Relaxed structures: ScCo3B2

Biaxial strain was applied to ScCo3B2 in the (11-20) plane. Positive strain is tensile. The atoms and the rest of the lattice relaxed, so that the only stress is the imposed one.

ScCo3B2 (P6/mmm), relaxed in PBE (VASP):
{"group": "P6/mmm", "cell": {"a": 4.898, "c": 2.957}, "sites": [["B", "2c", "1/3", "2/3", 0], ["Co", "3g", 0, 0.5, 0.5], ["Sc", "1a", 0, 0, 0]]}

ScCo3B2 (P6/mmm), -1.5% biaxial strain in the (11-20) plane, relaxed in PBE (VASP):
{"group": "Cmmm", "cell": {"a": 4.951, "b": 8.357, "c": 2.912}, "sites": [["B", "4i", 0, 0.3324, 0], ["Co", "2c", 0, 0.5, 0.5], ["Co", "4f", 0.25, 0.25, 0.5], ["Sc", "2a", 0, 0, 0]]}

ScCo3B2 (P6/mmm), -0.75% biaxial strain in the (11-20) plane, relaxed in PBE (VASP):
{"group": "Cmmm", "cell": {"a": 4.924, "b": 8.421, "c": 2.935}, "sites": [["B", "4i", 0, 0.3329, 0], ["Co", "2c", 0, 0.5, 0.5], ["Co", "4f", 0.25, 0.25, 0.5], ["Sc", "2a", 0, 0, 0]]}

ScCo3B2 (P6/mmm), +0.75% biaxial strain in the (11-20) plane, relaxed in PBE (VASP):
{"group": "Cmmm", "cell": {"a": 4.874, "b": 8.548, "c": 2.979}, "sites": [["B", "4i", 0, 0.3338, 0], ["Co", "2c", 0, 0.5, 0.5], ["Co", "4f", 0.25, 0.25, 0.5], ["Sc", "2a", 0, 0, 0]]}

ScCo3B2 (P6/mmm), +1.5% biaxial strain in the (11-20) plane, relaxed in PBE (VASP):
{"group": "Cmmm", "cell": {"a": 4.85, "b": 8.612, "c": 3.001}, "sites": [["B", "4i", 0, 0.3342, 0], ["Co", "2c", 0, 0.5, 0.5], ["Co", "4f", 0.25, 0.25, 0.5], ["Sc", "2a", 0, 0, 0]]}

ScCo3B2 (P6/mmm), +1.5% biaxial strain in the (11-20) plane, other dimensions held, relaxed in PBE (VASP):
{"group": "Cmmm", "cell": {"a": 4.898, "b": 8.612, "c": 3.001}, "sites": [["B", "4i", 0, 0.3338, 0], ["Co", "2c", 0, 0.5, 0.5], ["Co", "4f", 0.25, 0.25, 0.5], ["Sc", "2a", 0, 0, 0]]}
